Crystal record: Cu2In2S3Se (C2)

The starting structure is that of CuInS2 (I-42d), with 1/4 of the S replaced by Se in one ordered arrangement.

Method
We optimised the atoms and lattice with plane-wave PBEsol, keeping the symmetry. We then ran the hybrid r2SCANh+D4 on the result. For comparison we relaxed it with the machine-learned potential PET-OMAD-S+D3(BJ).

Computing times, on virtual CPUs of a shared Intel Xeon (Granite Rapids) server
Method | k-points | One run
PBEsol | 6×6×6 | 4.3 min on 1 CPU
r2SCAN | 6×6×6 | 2.5 min on 2 CPUs
r2SCANh+D4 | 3×3×3 | 7.6 min on 1 CPU
PET-OMAD-S+D3(BJ) | n/a | under 1 s on 1 CPU
One run is the wall time to compute the 8-atom cell from scratch, at fixed geometry with those k-points, plus any analysis of its bands, orbitals and charges, which differs between methods.

The formation energy's elemental references include the S8 molecule.

Structure
The crystal is monoclinic (C2). Its primitive cell in JSON:
{"lattice_angstrom": [[2.776, 3.7805, -4.973], [-2.776, 3.7805, -4.973], [0.0, 2.4572, 4.973]], "species": ["S", "S", "S", "Cu", "Cu", "Se", "In", "In"], "fractional": [[0.9105, 0.0895, 0.5], [0.1278, 0.3724, 0.2198], [0.6276, 0.8722, 0.7802], [0.9822, 0.7531, 0.1334], [0.2469, 0.0178, 0.8666], [0.3369, 0.6631, 0.0], [0.7604, 0.4923, 0.3808], [0.5077, 0.2396, 0.6192]]}

Properties
Property | PBEsol | r2SCANh+D4 | PET-OMAD-S+D3(BJ)
Band gap (eV) | 0.02 | 0.94 | n/a
Formation energy (eV/atom) | −0.490 | n/a | −0.495
Volume per atom (Å³) | 21.53 | n/a | 20.87
Bulk modulus (GPa) | 72 | n/a | 76
Shear modulus (GPa) | 25 | n/a | 21
Debye temperature from elasticity (K) | 268 | n/a | 243

The PBEsol gap is so narrow that the bands may be crossed or inverted. r2SCAN in a DFT program disagrees on the formation energy, giving −0.632 eV/atom.

Stability
At 0 K, PBEsol finds no imaginary vibration at the zone centre.